Orthorhombic Sm3Fe4Si4 from first principles

The starting structure is that of Tm3Pd4Ge4 (Immm), with Tm replaced by Sm, Pd replaced by Fe, and Ge replaced by Si.

Method
VASP relaxed the atoms and the lattice in PBE, with PBE PAW potentials (Si, Fe_pv, Sm_3), a 520 eV cutoff, Gaussian smearing of 0.1 eV and 6×4×2 k-points along the computed cell's own vectors. The spins are collinear and spin–orbit coupling is left out, so no moment has an orbital part. An atom's moment is the part within a sphere round it, so the atoms' moments needn't add up to the cell's. In a test, such moments on V to Ni lay typically 0.2 to 0.4 μB from measured ordered moments. In a test, a search of spin orders like the one below ended with antiparallel spins for three in four known antiferromagnets, and with parallel ones for seven in eight ferromagnets.

Computing times, on virtual CPUs of a shared Intel Xeon server
Method | k-points | Work | Runs | Total CPU time
PBE (VASP) | 6×4×2 | 1 cell of 22 atoms, relaxed | 12 | 9.3 h
A total includes any relaxation, mostly from another method's geometry, and further runs for band edges, spin states, other properties or references, whose cells and meshes can differ.

The 4f electrons of Sm are frozen in the core, as in Sm³⁺, so no computed moment includes theirs. By Hund's rules the free ion has 0.71 μB, from spin and orbit together, and a crystal's field can lower that. The PBE formation energy is against the pure elements, each relaxed by the same method, and has no fitted corrections. In a test on known compounds, such values lay typically 0.05 eV per atom from measured enthalpies, and over 0.18 in one case of ten. It doesn't show whether the crystal is stable against other compounds.

Results
Net spin moment of the 22-atom cell, without the 4f electrons of Sm: PBE gives 0.00 μB
Formation energy: PBE gives −0.482 eV/atom
Volume: PBE gives 17.09 Å³ per atom

In PBE the state given has antiparallel spins that cancel, and no gap or one of under 0.1 eV. Its spins started with sizes of 3 μB on Fe. The cell was doubled to hold this order. The crystal was first relaxed from a start with parallel spins, and two other patterns of signs were then tried at that geometry. The lower lay 9 meV per atom of Fe below the first state, so it was relaxed in its turn and is the one given. The first had parallel spins, with a net moment of 15.12 μB for this cell. So small a difference leaves the true order open. The relaxation kept the symmetry of the atoms and their starting spins. Any distortions of under 0.02 Å were then averaged out.

Structure
The crystal is orthorhombic (Immm). Its 22-atom cell in POSCAR format:
Sm3Fe4Si4
1.0
-4.1854 0 0
0 6.5823 0
0 0 -13.6441
Si Fe Sm
8 8 6
Direct
0.5 0.6858 0
0.5 0.3142 0
0.5 0.5 0.2826
0 0 0.2174
0 0.1858 0.5
0 0.8142 0.5
0 0 0.7826
0.5 0.5 0.7174
0.5 0.8169 0.1729
0 0.3169 0.3271
0.5 0.1831 0.1729
0 0.6831 0.3271
0 0.3169 0.6729
0.5 0.8169 0.8271
0 0.6831 0.6729
0.5 0.1831 0.8271
0 0.5 0.1309
0.5 0 0.3691
0 0 0
0.5 0 0.6309
0 0.5 0.8691
0.5 0.5 0.5

Spin moments in μB, without the 4f electrons of Sm, in the same order of atoms:
PBE: 0.00 0.00 −0.05 −0.05 0.00 0.00 0.05 0.05 1.98 1.98 1.98 1.98 −1.98 −1.98 −1.98 −1.98 −0.09 −0.09 0.00 0.09 0.09 0.00